Relaxed structures: Gd2Au2Sn

Films of Gd2Au2Sn with (100) faces were cut to different thicknesses. Each has the bulk's composition, and bare surfaces. The in-plane lattice was held at the bulk's, and all atoms relaxed.

Gd2Au2Sn (P4/mbm), spin-polarized, relaxed in PBEsol (our DFT code):
{"group": "P4/mbm", "cell": {"a": 7.865, "c": 3.764}, "sites": [["Au", "4h", 0.1263, 0.3737, 0.5], ["Gd", "4g", 0.1721, 0.6721, 0], ["Sn", "2b", 0, 0, 0.5]]}

Gd2Au2Sn (P4/mbm), spin-polarized, relaxed in r2SCAN (VASP):
{"group": "P4/mbm", "cell": {"a": 7.929, "c": 3.815}, "sites": [["Au", "4h", 0.1264, 0.3736, 0.5], ["Gd", "4g", 0.1718, 0.6718, 0], ["Sn", "2b", 0, 0, 0.5]]}

The (100) surface of Gd2Au2Sn (P4/mbm), 3.9 Å film, spin-polarized, relaxed in PBEsol (our DFT code):
5
Lattice="7.8651 0 0 0 3.7644 0 0 0 15.7045" pbc="T T F"
Au 3.111 1.882 6.532
Gd 5.5 0 7.07
Sn 0 1.882 7.852
Gd 2.365 0 8.634
Au 4.754 1.882 9.173

The (100) surface of Gd2Au2Sn (P4/mbm), 3.9 Å film, spin-polarized, relaxed in r2SCAN (VASP):
5
Lattice="7.9284 0 0 0 3.8154 0 0 0 15.7045" pbc="T T F"
Au 3.296 1.908 6.394
Gd 5.585 0 7.237
Sn 0 1.908 7.852
Gd 2.343 0 8.468
Au 4.632 1.908 9.31
